Relaxed structures: MgInAlSe4

Biaxial strain was applied to MgInAlSe4 in the (110) plane. Positive strain is tensile. The atoms and the rest of the lattice relaxed, so that the only stress is the imposed one.

MgInAlSe4 (I-4), +0.5% biaxial strain in the (110) plane, relaxed in r2SCAN:
{"group": "C2", "cell": {"a": 8.354, "b": 10.998, "c": 5.932, "beta": 134.74}, "sites": [["Al", "2b", 0, 0.7503, 0.5], ["In", "2a", 0, 0.5004, 0], ["Mg", "2a", 0, 0.0006, 0], ["Se", "4c", 0.2442, 0.8606, 0.9912], ["Se", "4c", 0.2478, 0.6388, 0.5021]]}

MgInAlSe4 (I-4), +0.5% biaxial strain in the (110) plane, relaxed in PBEsol:
{"group": "C2", "cell": {"a": 8.272, "b": 10.9, "c": 5.874, "beta": 134.74}, "sites": [["Al", "2b", 0, 0.7503, 0.5], ["In", "2a", 0, 0.5004, 0], ["Mg", "2a", 0, 0.0007, 0], ["Se", "4c", 0.2463, 0.142, 0.4987], ["Se", "4c", 0.2494, 0.3573, 0.9965]]}

MgInAlSe4 (I-4), +1% biaxial strain in the (110) plane, relaxed in r2SCAN:
{"group": "C2", "cell": {"a": 8.325, "b": 11.053, "c": 5.935, "beta": 134.48}, "sites": [["Al", "2b", 0, 0.7505, 0.5], ["In", "2a", 0, 0.5007, 0], ["Mg", "2a", 0, 0.0012, 0], ["Se", "4c", 0.2428, 0.8607, 0.9888], ["Se", "4c", 0.2475, 0.6381, 0.5015]]}

MgInAlSe4 (I-4), +1% biaxial strain in the (110) plane, relaxed in PBEsol:
{"group": "C2", "cell": {"a": 8.241, "b": 10.954, "c": 5.877, "beta": 134.48}, "sites": [["Al", "2b", 0, 0.7505, 0.5], ["In", "2a", 0, 0.5007, 0], ["Mg", "2a", 0, 0.0013, 0], ["Se", "4c", 0.2466, 0.1413, 0.4993], ["Se", "4c", 0.2492, 0.8575, 0.001]]}

MgInAlSe4 (I-4), +1.5% biaxial strain in the (110) plane, relaxed in r2SCAN:
{"group": "C2", "cell": {"a": 8.297, "b": 11.108, "c": 5.939, "beta": 134.23}, "sites": [["Al", "2b", 0, 0.7507, 0.5], ["In", "2a", 0, 0.501, 0], ["Mg", "2a", 0, 0.0017, 0], ["Se", "4c", 0.2415, 0.8608, 0.9864], ["Se", "4c", 0.2471, 0.6374, 0.501]]}

MgInAlSe4 (I-4), +1.5% biaxial strain in the (110) plane, relaxed in PBEsol:
{"group": "C2", "cell": {"a": 8.212, "b": 11.008, "c": 5.88, "beta": 134.22}, "sites": [["Al", "2b", 0, 0.7508, 0.5], ["In", "2a", 0, 0.501, 0], ["Mg", "2a", 0, 0.0019, 0], ["Se", "4c", 0.247, 0.1405, 0.4999], ["Se", "4c", 0.2478, 0.8576, 0.9985]]}

MgInAlSe4 (I-4), +1.5% biaxial strain in the (110) plane, other dimensions held, relaxed in r2SCAN:
{"group": "C2", "cell": {"a": 8.385, "b": 11.108, "c": 5.974, "beta": 134.57}, "sites": [["Al", "2b", 0, 0.7496, 0.5], ["In", "2a", 0, 0.4993, 0], ["Mg", "2a", 0, 0.9991, 0], ["Se", "4c", 0.2437, 0.6383, 0.9851], ["Se", "4c", 0.2439, 0.8627, 0.4989]]}

MgInAlSe4 (I-4), +1.5% biaxial strain in the (110) plane, other dimensions held, relaxed in PBEsol:
{"group": "C2", "cell": {"a": 8.304, "b": 11.008, "c": 5.916, "beta": 134.57}, "sites": [["Al", "2b", 0, 0.7504, 0.5], ["In", "2a", 0, 0.5006, 0], ["Mg", "2a", 0, 0.0011, 0], ["Se", "4c", 0.2476, 0.8585, 0.9971], ["Se", "4c", 0.2492, 0.1404, 0.4997]]}
